Relaxed structures: TiNiSi

The amount of V in TiNiSi was varied, by putting it in place of one Ti atom in cells of 24 and 12 atoms. In each cell the atoms and the lattice relaxed.

V substituting for Ti in TiNiSi (P4/nmm), 12.5% V, relaxed in PBE (VASP):
{"group": "I4mm", "cell": {"a": 7.189, "c": 12.396}, "sites": [["Ni", "8d", 0, 0.2488, 0.9996], ["Ni", "8d", 0, 0.2492, 0.5004], ["Si", "2a", 0, 0, 0.3756], ["Si", "2a", 0, 0, 0.8767], ["Si", "4b", 0, 0.5, 0.3793], ["Si", "8c", 0.2467, 0.2467, 0.1221], ["Ti", "2a", 0, 0, 0.6688], ["Ti", "4b", 0, 0.5, 0.1697], ["Ti", "8c", 0.2493, 0.2493, 0.3302], ["V", "2a", 0, 0, 0.1717]]}

V substituting for Ti in TiNiSi (P4/nmm), 25% V, relaxed in PBE (VASP):
12
Lattice="-3.5778 3.5778 0 -3.5778 -3.5778 0 3.5778 0 6.193" pbc="T T T"
Ni -5.367 -1.786 0.001
Ni -7.153 0 0.001
Ni -3.58 0 0.001
Ni -5.367 1.786 0.001
Si -3.578 -1.789 1.51
Si -3.578 1.789 1.51
V -5.367 0 2.131
Ti -1.789 0 2.113
Ti 0 -1.789 4.075
Ti 0 1.789 4.075
Si -1.789 0 4.688
Si 1.789 0 4.666
